Relaxed structures: SnSi3

One point defect at a time was put into SnSi3: Si vacancy (next to 4 Si); Si vacancy (next to 1 Si and 3 Sn); Sn interstitial. The perfect cell has 32 atoms. Its lattice was held, and the atoms relaxed.

A neutral Si vacancy (next to 4 Si) in SnSi3 (R-3m), 32-atom cell, relaxed in r2SCAN:
{"group": "R3m", "cell": {"a": 8.092, "c": 39.816}, "sites": [["Si", "3a", 0, 0, 0.0307], ["Si", "3a", 0, 0, 0.2138], ["Si", "3a", 0, 0, 0.478], ["Si", "3a", 0, 0, 0.7856], ["Si", "3a", 0, 0, 0.9718], ["Si", "9b", 0.0002, 0.5001, 0.0288], ["Si", "9b", 0.1667, 0.3334, 0.862], ["Si", "9b", 0.1671, 0.3342, 0.3035], ["Si", "9b", 0.1674, 0.3348, 0.803], ["Si", "9b", 0.1706, 0.3411, 0.1208], ["Si", "9b", 0.1735, 0.3469, 0.5461], ["Sn", "3a", 0, 0, 0.2791], ["Sn", "3a", 0, 0, 0.7202], ["Sn", "9b", 0.1673, 0.3346, 0.6114], ["Sn", "9b", 0.1686, 0.3371, 0.0548]]}

A neutral Si vacancy (next to 4 Si) in SnSi3 (R-3m), 32-atom cell, relaxed in PBEsol:
{"group": "R3m", "cell": {"a": 8.063, "c": 39.715}, "sites": [["Si", "3a", 0, 0, 0.0298], ["Si", "3a", 0, 0, 0.2135], ["Si", "3a", 0, 0, 0.5145], ["Si", "3a", 0, 0, 0.7871], ["Si", "3a", 0, 0, 0.9699], ["Si", "9b", 0.0021, 0.501, 0.03], ["Si", "9b", 0.0027, 0.5013, 0.5298], ["Si", "9b", 0.0116, 0.5058, 0.2107], ["Si", "9b", 0.1668, 0.3336, 0.3047], ["Si", "9b", 0.168, 0.336, 0.804], ["Si", "9b", 0.172, 0.3439, 0.1239], ["Sn", "3a", 0, 0, 0.279], ["Sn", "3a", 0, 0, 0.7216], ["Sn", "9b", 0.0049, 0.5024, 0.2773], ["Sn", "9b", 0.1677, 0.3353, 0.0576]]}

A neutral Sn interstitial in SnSi3 (R-3m), 32-atom cell, relaxed in r2SCAN:
33
Lattice="4.0462 7.0082 0 4.0462 -7.0082 0 -4.0462 2.3361 -13.2718" pbc="T T T"
Si -0.095 2.344 -12.058
Si 4.009 2.338 -12.077
Si 1.969 -1.104 -12.047
Si 1.908 5.836 -12.019
Sn 1.96 3.471 -11.153
Sn -0.097 0.004 -11.09
Sn -2.091 3.56 -11.084
Sn -0.074 7.048 -10.993
Si 1.983 3.455 -8.587
Si 1.94 -3.482 -8.468
Si -0.068 0.024 -8.488
Si 3.991 0.044 -8.31
Si -0.115 -2.333 -7.854
Si -0.008 4.619 -7.924
Si -2.057 1.224 -7.761
Si 1.917 1.191 -7.729
Si 4.006 -0.859 -5.912
Si 1.054 4.004 -5.796
Si 3.529 4.454 -5.563
Si 1.81 1.152 -5.366
Si 5.984 1.341 -5.408
Sn 1.766 -1.391 -4.785
Si 3.848 2.258 -4.702
Si 2.047 6.092 -4.655
Si -0.096 2.357 -4.637
Sn 3.973 -4.625 -2.051
Sn 5.98 -1.116 -2.06
Sn 3.965 2.374 -2.109
Sn 1.978 -1.183 -2.03
Si 1.933 -3.503 -1.061
Si -0.046 0.023 -1.125
Si 3.956 0.052 -1.099
Si 1.958 3.547 -1.104

A neutral Sn interstitial in SnSi3 (R-3m), 32-atom cell, relaxed in PBEsol:
33
Lattice="4.0315 6.9828 0 4.0315 -6.9828 0 -4.0315 2.3276 -13.2385" pbc="T T T"
Si 4.031 2.338 -12.051
Si 1.964 -1.096 -12.02
Si -0.108 2.324 -12.035
Si 1.887 5.812 -11.991
Sn 1.959 3.441 -11.146
Sn -0.104 -0.006 -11.046
Sn -2.066 3.564 -11.012
Sn -0.077 7.035 -10.951
Si 1.969 3.453 -8.586
Si -0.063 0.029 -8.452
Si 1.945 -3.454 -8.407
Si 3.969 0.061 -8.29
Si 0.002 4.634 -7.88
Si -0.121 -2.323 -7.848
Si -2.049 1.219 -7.742
Si 1.906 1.207 -7.692
Si 4.025 -0.728 -5.852
Si 1.031 4.033 -5.763
Si 3.467 4.374 -5.574
Si 5.952 1.328 -5.394
Si 1.761 1.091 -5.336
Sn 1.78 -1.505 -4.853
Si 3.807 2.188 -4.707
Si -0.112 2.364 -4.626
Si 2.089 6.068 -4.609
Sn 1.977 -1.174 -2.104
Sn 3.96 2.364 -2.126
Sn 3.945 -4.602 -2.05
Sn 5.974 -1.111 -2.03
Si 1.917 -3.464 -1.059
Si -0.016 0.026 -1.122
Si 3.933 0.05 -1.103
Si 1.955 3.521 -1.101
